Monoclinic TiZr2SnS8 from first principles

TiZr2SnS8 was derived from TiSn3S8 (R-3m; itself made from SnS2 by substitution) by replacing 66.7% of the Sn by Zr in an ordered pattern.

How was it computed?
The geometry is from PBEsol (ABINIT, 22 Ha cutoff) under symmetry constraints. Single-point runs followed with the hybrid HSEsol (VASP). Values from the machine-learned potential PET-OMat-S follow a separate relaxation.

Computing times, on virtual CPUs of a shared server
Method | k-points | One run
PBEsol (ABINIT) | 5×5×5 | 4.5 min on 16 CPUs
HSEsol (VASP) | 3×3×3 | not given
PET-OMat-S | n/a | under 1 s on 1 CPU
One run is the wall time to compute the 12-atom cell from scratch, at fixed geometry with those k-points, plus any analysis of its bands, orbitals and charges, which differs between methods.

The formation energy's elemental references include the S8 molecule.

What does the calculation predict?
Property | Method and value
Band gap (eV) | PBEsol gives 0.00, HSEsol gives 0.17
Formation energy (eV/atom) | PBEsol gives −1.178, PET-OMat-S gives −1.138
Volume per atom (Å³) | PBEsol gives 22.04, PET-OMat-S gives 23.21
Bulk modulus (GPa) | PET-OMat-S gives 40

It has no band gap in PBEsol.

What is known of its stability?
At 0 K, PET-OMat-S finds it unstable, with imaginary vibration at the zone centre (down to 26i cm⁻¹). Its PBEsol energy of mixing from TiSn3S8 and TiZr3S8 in the R-3m structure is +34 meV/atom.

Where are the atoms?
data_TiZr2SnS8
_symmetry_space_group_name_H-M 'C2/m'
_symmetry_Int_Tables_number 12
_cell_length_a 12.158
_cell_length_b 7.262
_cell_length_c 7.154
_cell_angle_alpha 90
_cell_angle_beta 123.12
_cell_angle_gamma 90
loop_
_atom_site_label
_atom_site_fract_x
_atom_site_fract_y
_atom_site_fract_z
S1 0.2457 0 0.7472
S2 0.0005 0.2588 0.7371
S3 0.2605 0 0.2612
Ti1 0 0.5 0.5
Zr1 0.25 0.25 0.5
Sn1 0 0.5 0

Zr has 6 S at 2.54 to 2.55 Å; Ti has 6 S at 2.44 Å; Sn has 6 S at 2.57 to 2.59 Å.